Relaxed structures: Ti6HfAl

Biaxial strain was applied to Ti6HfAl in the (0001) plane. Positive strain is tensile. The atoms and the rest of the lattice relaxed, so that the only stress is the imposed one.

Ti6HfAl (P-6m2), relaxed in WC (Quantum ESPRESSO):
{"group": "P-6m2", "cell": {"a": 5.848, "c": 4.648}, "sites": [["Al", "1d", "1/3", "2/3", 0.5], ["Hf", "1a", 0, 0, 0], ["Ti", "3j", 0.0033, 0.5016, 0], ["Ti", "3k", 0.3379, 0.1689, 0.5]]}

Ti6HfAl (P-6m2), relaxed in mBEEF (VASP):
{"group": "P-6m2", "cell": {"a": 5.861, "c": 4.672}, "sites": [["Al", "1d", "1/3", "2/3", 0.5], ["Hf", "1a", 0, 0, 0], ["Ti", "3j", 0.003, 0.5015, 0], ["Ti", "3k", 0.337, 0.1685, 0.5]]}

Ti6HfAl (P-6m2), relaxed in r2SCAN+SOC (our DFT code):
{"group": "P-6m2", "cell": {"a": 5.908, "c": 4.681}, "sites": [["Al", "1d", "1/3", "2/3", 0.5], ["Hf", "1a", 0, 0, 0], ["Ti", "3j", 0.0045, 0.5023, 0], ["Ti", "3k", 0.3364, 0.1682, 0.5]]}

Ti6HfAl (P-6m2), -0.5% biaxial strain in the (0001) plane, relaxed in r2SCAN (our DFT code):
{"group": "P-6m2", "cell": {"a": 5.88, "c": 4.699}, "sites": [["Al", "1d", "1/3", "2/3", 0.5], ["Hf", "1a", 0, 0, 0], ["Ti", "3j", 0.0038, 0.5019, 0], ["Ti", "3k", 0.3362, 0.1681, 0.5]]}

Ti6HfAl (P-6m2), -0.5% biaxial strain in the (0001) plane, relaxed in PBEsol (our DFT code):
{"group": "P-6m2", "cell": {"a": 5.814, "c": 4.664}, "sites": [["Al", "1d", "1/3", "2/3", 0.5], ["Hf", "1a", 0, 0, 0], ["Ti", "3j", 0.0032, 0.5016, 0], ["Ti", "3k", 0.3372, 0.1686, 0.5]]}

Ti6HfAl (P-6m2), -0.5% biaxial strain in the (0001) plane, relaxed in mBEEF (VASP):
{"group": "P-6m2", "cell": {"a": 5.832, "c": 4.691}, "sites": [["Al", "1d", "1/3", "2/3", 0.5], ["Hf", "1a", 0, 0, 0], ["Ti", "3j", 0.0026, 0.5013, 0], ["Ti", "3k", 0.3365, 0.1682, 0.5]]}

Ti6HfAl (P-6m2), -0.5% biaxial strain in the (0001) plane, relaxed in r2SCAN+SOC (our DFT code):
{"group": "P-6m2", "cell": {"a": 5.879, "c": 4.696}, "sites": [["Al", "1d", "1/3", "2/3", 0.5], ["Hf", "1a", 0, 0, 0], ["Ti", "3j", 0.0046, 0.5023, 0], ["Ti", "3k", 0.3361, 0.1681, 0.5]]}

Ti6HfAl (P-6m2), -0.5% biaxial strain in the (0001) plane, relaxed in HSE06 (our DFT code):
{"group": "P-6m2", "cell": {"a": 5.878, "c": 4.69}, "sites": [["Al", "1d", "1/3", "2/3", 0.5], ["Hf", "1a", 0, 0, 0], ["Ti", "3j", 0.0039, 0.502, 0], ["Ti", "3k", 0.3372, 0.1686, 0.5]]}

Ti6HfAl (P-6m2), +0.5% biaxial strain in the (0001) plane, relaxed in r2SCAN (our DFT code):
{"group": "P-6m2", "cell": {"a": 5.939, "c": 4.668}, "sites": [["Al", "1d", "1/3", "2/3", 0.5], ["Hf", "1a", 0, 0, 0], ["Ti", "3j", 0.0038, 0.5019, 0], ["Ti", "3k", 0.3368, 0.1684, 0.5]]}

Ti6HfAl (P-6m2), +0.5% biaxial strain in the (0001) plane, relaxed in PBEsol (our DFT code):
{"group": "P-6m2", "cell": {"a": 5.872, "c": 4.631}, "sites": [["Al", "1d", "1/3", "2/3", 0.5], ["Hf", "1a", 0, 0, 0], ["Ti", "3j", 0.0033, 0.5017, 0], ["Ti", "3k", 0.3378, 0.1689, 0.5]]}

Ti6HfAl (P-6m2), +0.5% biaxial strain in the (0001) plane, relaxed in mBEEF (VASP):
{"group": "P-6m2", "cell": {"a": 5.891, "c": 4.65}, "sites": [["Al", "1d", "1/3", "2/3", 0.5], ["Hf", "1a", 0, 0, 0], ["Ti", "3j", 0.0033, 0.5016, 0], ["Ti", "3k", 0.3374, 0.1687, 0.5]]}

Ti6HfAl (P-6m2), +0.5% biaxial strain in the (0001) plane, relaxed in r2SCAN+SOC (our DFT code):
{"group": "P-6m2", "cell": {"a": 5.938, "c": 4.666}, "sites": [["Al", "1d", "1/3", "2/3", 0.5], ["Hf", "1a", 0, 0, 0], ["Ti", "3j", 0.0045, 0.5023, 0], ["Ti", "3k", 0.3367, 0.1683, 0.5]]}

Ti6HfAl (P-6m2), +0.5% biaxial strain in the (0001) plane, relaxed in HSE06 (our DFT code):
{"group": "P-6m2", "cell": {"a": 5.937, "c": 4.663}, "sites": [["Al", "1d", "1/3", "2/3", 0.5], ["Hf", "1a", 0, 0, 0], ["Ti", "3j", 0.0039, 0.5019, 0], ["Ti", "3k", 0.3379, 0.169, 0.5]]}

Ti6HfAl (P-6m2), +1% biaxial strain in the (0001) plane, relaxed in r2SCAN (our DFT code):
{"group": "P-6m2", "cell": {"a": 5.969, "c": 4.653}, "sites": [["Al", "1d", "1/3", "2/3", 0.5], ["Hf", "1a", 0, 0, 0], ["Ti", "3j", 0.0038, 0.5019, 0], ["Ti", "3k", 0.3371, 0.1685, 0.5]]}

Ti6HfAl (P-6m2), +1% biaxial strain in the (0001) plane, relaxed in PBEsol (our DFT code):
{"group": "P-6m2", "cell": {"a": 5.901, "c": 4.614}, "sites": [["Al", "1d", "1/3", "2/3", 0.5], ["Hf", "1a", 0, 0, 0], ["Ti", "3j", 0.0034, 0.5017, 0], ["Ti", "3k", 0.3382, 0.1691, 0.5]]}

Ti6HfAl (P-6m2), +1% biaxial strain in the (0001) plane, relaxed in WC (Quantum ESPRESSO):
{"group": "P-6m2", "cell": {"a": 5.906, "c": 4.614}, "sites": [["Al", "1d", "1/3", "2/3", 0.5], ["Hf", "1a", 0, 0, 0], ["Ti", "3j", 0.0034, 0.5017, 0], ["Ti", "3k", 0.3386, 0.1693, 0.5]]}

Ti6HfAl (P-6m2), +1% biaxial strain in the (0001) plane, relaxed in mBEEF (VASP):
{"group": "P-6m2", "cell": {"a": 5.92, "c": 4.631}, "sites": [["Al", "1d", "1/3", "2/3", 0.5], ["Hf", "1a", 0, 0, 0], ["Ti", "3j", 0.0035, 0.5017, 0], ["Ti", "3k", 0.3376, 0.1688, 0.5]]}

Ti6HfAl (P-6m2), +1% biaxial strain in the (0001) plane, relaxed in r2SCAN+SOC (our DFT code):
{"group": "P-6m2", "cell": {"a": 5.967, "c": 4.652}, "sites": [["Al", "1d", "1/3", "2/3", 0.5], ["Hf", "1a", 0, 0, 0], ["Ti", "3j", 0.0045, 0.5023, 0], ["Ti", "3k", 0.337, 0.1685, 0.5]]}

Ti6HfAl (P-6m2), +1% biaxial strain in the (0001) plane, relaxed in HSE06 (our DFT code):
{"group": "P-6m2", "cell": {"a": 5.967, "c": 4.649}, "sites": [["Al", "1d", "1/3", "2/3", 0.5], ["Hf", "1a", 0, 0, 0], ["Ti", "3j", 0.0038, 0.5019, 0], ["Ti", "3k", 0.3383, 0.1692, 0.5]]}

Ti6HfAl (P-6m2), +1% biaxial strain in the (0001) plane, other dimensions held, relaxed in r2SCAN (our DFT code):
{"group": "P-6m2", "cell": {"a": 5.969, "c": 4.684}, "sites": [["Al", "1d", "1/3", "2/3", 0.5], ["Hf", "1a", 0, 0, 0], ["Ti", "3j", 0.0037, 0.5019, 0], ["Ti", "3k", 0.3367, 0.1684, 0.5]]}

Ti6HfAl (P-6m2), +1% biaxial strain in the (0001) plane, other dimensions held, relaxed in PBEsol (our DFT code):
{"group": "P-6m2", "cell": {"a": 5.901, "c": 4.647}, "sites": [["Al", "1d", "1/3", "2/3", 0.5], ["Hf", "1a", 0, 0, 0], ["Ti", "3j", 0.0032, 0.5016, 0], ["Ti", "3k", 0.3378, 0.1689, 0.5]]}

Ti6HfAl (P-6m2), +1% biaxial strain in the (0001) plane, other dimensions held, relaxed in mBEEF (VASP):
{"group": "P-6m2", "cell": {"a": 5.92, "c": 4.672}, "sites": [["Al", "1d", "1/3", "2/3", 0.5], ["Hf", "1a", 0, 0, 0], ["Ti", "3j", 0.0032, 0.5016, 0], ["Ti", "3k", 0.3373, 0.1687, 0.5]]}

Ti6HfAl (P-6m2), +1% biaxial strain in the (0001) plane, other dimensions held, relaxed in r2SCAN+SOC (our DFT code):
{"group": "P-6m2", "cell": {"a": 5.967, "c": 4.681}, "sites": [["Al", "1d", "1/3", "2/3", 0.5], ["Hf", "1a", 0, 0, 0], ["Ti", "3j", 0.0045, 0.5022, 0], ["Ti", "3k", 0.3367, 0.1683, 0.5]]}

Ti6HfAl (P-6m2), +1% biaxial strain in the (0001) plane, other dimensions held, relaxed in HSE06 (our DFT code):
{"group": "P-6m2", "cell": {"a": 5.967, "c": 4.677}, "sites": [["Al", "1d", "1/3", "2/3", 0.5], ["Hf", "1a", 0, 0, 0], ["Ti", "3j", 0.0038, 0.5019, 0], ["Ti", "3k", 0.338, 0.169, 0.5]]}
